Relaxed structures: Zr2Se

In Zr2Se, every Zr atom was replaced by Ti or Ta. Each began in the structure of Zr2Se, and the atoms and the lattice relaxed within its symmetry.

Zr2Se (P4/nmm), relaxed in r2SCAN (our DFT code):
{"group": "P4/nmm", "origin": 2, "cell": {"a": 3.781, "c": 9.059}, "sites": [["Se", "2c", 0.25, 0.25, 0.6244], ["Zr", "2c", 0.25, 0.25, 0.286], ["Zr", "2c", 0.25, 0.25, 0.9337]]}

Zr2Se (P4/nmm), relaxed in PBEsol (our DFT code):
{"group": "P4/nmm", "origin": 2, "cell": {"a": 3.686, "c": 9.091}, "sites": [["Se", "2c", 0.25, 0.25, 0.6182], ["Zr", "2c", 0.25, 0.25, 0.2888], ["Zr", "2c", 0.25, 0.25, 0.9271]]}

Zr2Se (P4/nmm), relaxed in LDA (GPAW):
{"group": "P4/nmm", "origin": 2, "cell": {"a": 3.649, "c": 9.012}, "sites": [["Se", "2c", 0.25, 0.25, 0.6182], ["Zr", "2c", 0.25, 0.25, 0.2898], ["Zr", "2c", 0.25, 0.25, 0.9274]]}

Zr2Se (P4/nmm), relaxed in vdW-DF3-opt1 (Quantum ESPRESSO):
{"group": "P4/nmm", "origin": 2, "cell": {"a": 3.715, "c": 9.07}, "sites": [["Se", "2c", 0.25, 0.25, 0.62], ["Zr", "2c", 0.25, 0.25, 0.2872], ["Zr", "2c", 0.25, 0.25, 0.9305]]}

Zr2Se (P4/nmm), relaxed in revTPSS (VASP):
{"group": "P4/nmm", "origin": 2, "cell": {"a": 3.713, "c": 9.151}, "sites": [["Se", "2c", 0.25, 0.25, 0.619], ["Zr", "2c", 0.25, 0.25, 0.2866], ["Zr", "2c", 0.25, 0.25, 0.9275]]}

Zr2Se (P4/nmm), relaxed in HSE06 (our DFT code):
{"group": "P4/nmm", "origin": 2, "cell": {"a": 3.781, "c": 8.949}, "sites": [["Se", "2c", 0.25, 0.25, 0.6232], ["Zr", "2c", 0.25, 0.25, 0.2863], ["Zr", "2c", 0.25, 0.25, 0.9338]]}

Zr2Se (P4/nmm), relaxed in HSE12s+SOC (our DFT code):
{"group": "P4/nmm", "origin": 2, "cell": {"a": 3.783, "c": 8.942}, "sites": [["Se", "2c", 0.25, 0.25, 0.6231], ["Zr", "2c", 0.25, 0.25, 0.2868], ["Zr", "2c", 0.25, 0.25, 0.9332]]}

Ti2Se (P4/nmm), relaxed in r2SCAN (our DFT code):
{"group": "P4/nmm", "origin": 2, "cell": {"a": 3.451, "c": 9.43}, "sites": [["Se", "2c", 0.25, 0.25, 0.6558], ["Ti", "2c", 0.25, 0.25, 0.2399], ["Ti", "2c", 0.25, 0.25, 0.9408]]}

Ti2Se (P4/nmm), relaxed in PBEsol (our DFT code):
{"group": "P4/nmm", "origin": 2, "cell": {"a": 3.424, "c": 8.786}, "sites": [["Se", "2c", 0.25, 0.25, 0.6348], ["Ti", "2c", 0.25, 0.25, 0.2581], ["Ti", "2c", 0.25, 0.25, 0.9387]]}

Ti2Se (P4/nmm), relaxed in LDA (GPAW) (doubtful: it relaxed to a cell whose proportions differ from the given one's by over 8%):
{"group": "P4/nmm", "origin": 2, "cell": {"a": 3.396, "c": 8.587}, "sites": [["Se", "2c", 0.25, 0.25, 0.6314], ["Ti", "2c", 0.25, 0.25, 0.2622], ["Ti", "2c", 0.25, 0.25, 0.9391]]}

Ti2Se (P4/nmm), relaxed in vdW-DF3-opt1 (Quantum ESPRESSO):
{"group": "P4/nmm", "origin": 2, "cell": {"a": 3.434, "c": 8.868}, "sites": [["Se", "2c", 0.25, 0.25, 0.6376], ["Ti", "2c", 0.25, 0.25, 0.2551], ["Ti", "2c", 0.25, 0.25, 0.9397]]}

Ti2Se (P4/nmm), relaxed in revTPSS (VASP):
{"group": "P4/nmm", "origin": 2, "cell": {"a": 3.443, "c": 8.859}, "sites": [["Se", "2c", 0.25, 0.25, 0.6357], ["Ti", "2c", 0.25, 0.25, 0.2561], ["Ti", "2c", 0.25, 0.25, 0.938]]}

Ti2Se (P4/nmm), relaxed in HSE06 (our DFT code):
{"group": "P4/nmm", "origin": 2, "cell": {"a": 3.442, "c": 9.539}, "sites": [["Se", "2c", 0.25, 0.25, 0.6604], ["Ti", "2c", 0.25, 0.25, 0.2328], ["Ti", "2c", 0.25, 0.25, 0.9399]]}

Ti2Se (P4/nmm), relaxed in HSE12s+SOC (our DFT code):
{"group": "P4/nmm", "origin": 2, "cell": {"a": 3.439, "c": 9.521}, "sites": [["Se", "2c", 0.25, 0.25, 0.6605], ["Ti", "2c", 0.25, 0.25, 0.2329], ["Ti", "2c", 0.25, 0.25, 0.9392]]}

Ta2Se (P4/nmm), relaxed in r2SCAN (our DFT code):
{"group": "P4/nmm", "origin": 2, "cell": {"a": 3.375, "c": 10.285}, "sites": [["Se", "2c", 0.25, 0.25, 0.6489], ["Ta", "2c", 0.25, 0.25, 0.2324], ["Ta", "2c", 0.25, 0.25, 0.9258]]}

Ta2Se (P4/nmm), relaxed in vdW-DF3-opt1 (Quantum ESPRESSO):
{"group": "P4/nmm", "origin": 2, "cell": {"a": 3.364, "c": 9.898}, "sites": [["Se", "2c", 0.25, 0.25, 0.6362], ["Ta", "2c", 0.25, 0.25, 0.2401], ["Ta", "2c", 0.25, 0.25, 0.924]]}

Ta2Se (P4/nmm), relaxed in revTPSS (VASP):
{"group": "P4/nmm", "origin": 2, "cell": {"a": 3.362, "c": 9.93}, "sites": [["Se", "2c", 0.25, 0.25, 0.6374], ["Ta", "2c", 0.25, 0.25, 0.2392], ["Ta", "2c", 0.25, 0.25, 0.9241]]}

Ta2Se (P4/nmm), relaxed in HSE06 (our DFT code):
{"group": "P4/nmm", "origin": 2, "cell": {"a": 3.37, "c": 10.304}, "sites": [["Se", "2c", 0.25, 0.25, 0.6506], ["Ta", "2c", 0.25, 0.25, 0.2321], ["Ta", "2c", 0.25, 0.25, 0.9259]]}

Ta2Se (P4/nmm), relaxed in HSE12s+SOC (our DFT code):
{"group": "P4/nmm", "origin": 2, "cell": {"a": 3.371, "c": 10.292}, "sites": [["Se", "2c", 0.25, 0.25, 0.6516], ["Ta", "2c", 0.25, 0.25, 0.233], ["Ta", "2c", 0.25, 0.25, 0.9254]]}

Ti2Se (P4/nmm), held on the lattice of Zr2Se, relaxed in r2SCAN (our DFT code):
{"group": "P4/nmm", "origin": 2, "cell": {"a": 3.781, "c": 9.061}, "sites": [["Se", "2c", 0.25, 0.25, 0.659], ["Ti", "2c", 0.25, 0.25, 0.2485], ["Ti", "2c", 0.25, 0.25, 0.9433]]}

Ti2Se (P4/nmm), held on the lattice of Zr2Se, relaxed in PBEsol (our DFT code):
{"group": "P4/nmm", "origin": 2, "cell": {"a": 3.686, "c": 9.092}, "sites": [["Se", "2c", 0.25, 0.25, 0.6577], ["Ti", "2c", 0.25, 0.25, 0.248], ["Ti", "2c", 0.25, 0.25, 0.9438]]}

Ti2Se (P4/nmm), held on the lattice of Zr2Se, relaxed in LDA (GPAW):
{"group": "P4/nmm", "origin": 2, "cell": {"a": 3.649, "c": 9.012}, "sites": [["Se", "2c", 0.25, 0.25, 0.6574], ["Ti", "2c", 0.25, 0.25, 0.2496], ["Ti", "2c", 0.25, 0.25, 0.9447]]}

Ti2Se (P4/nmm), held on the lattice of Zr2Se, relaxed in vdW-DF3-opt1 (Quantum ESPRESSO):
{"group": "P4/nmm", "origin": 2, "cell": {"a": 3.715, "c": 9.069}, "sites": [["Se", "2c", 0.25, 0.25, 0.6572], ["Ti", "2c", 0.25, 0.25, 0.2487], ["Ti", "2c", 0.25, 0.25, 0.9445]]}

Ti2Se (P4/nmm), held on the lattice of Zr2Se, relaxed in revTPSS (VASP):
{"group": "P4/nmm", "origin": 2, "cell": {"a": 3.713, "c": 9.151}, "sites": [["Se", "2c", 0.25, 0.25, 0.6568], ["Ti", "2c", 0.25, 0.25, 0.2473], ["Ti", "2c", 0.25, 0.25, 0.9426]]}

Ti2Se (P4/nmm), held on the lattice of Zr2Se, relaxed in HSE06 (our DFT code):
{"group": "P4/nmm", "origin": 2, "cell": {"a": 3.782, "c": 8.951}, "sites": [["Se", "2c", 0.25, 0.25, 0.6558], ["Ti", "2c", 0.25, 0.25, 0.2478], ["Ti", "2c", 0.25, 0.25, 0.9418]]}

Ti2Se (P4/nmm), held on the lattice of Zr2Se, relaxed in HSE12s+SOC (our DFT code):
{"group": "P4/nmm", "origin": 2, "cell": {"a": 3.782, "c": 8.944}, "sites": [["Se", "2c", 0.25, 0.25, 0.6559], ["Ti", "2c", 0.25, 0.25, 0.2471], ["Ti", "2c", 0.25, 0.25, 0.9408]]}
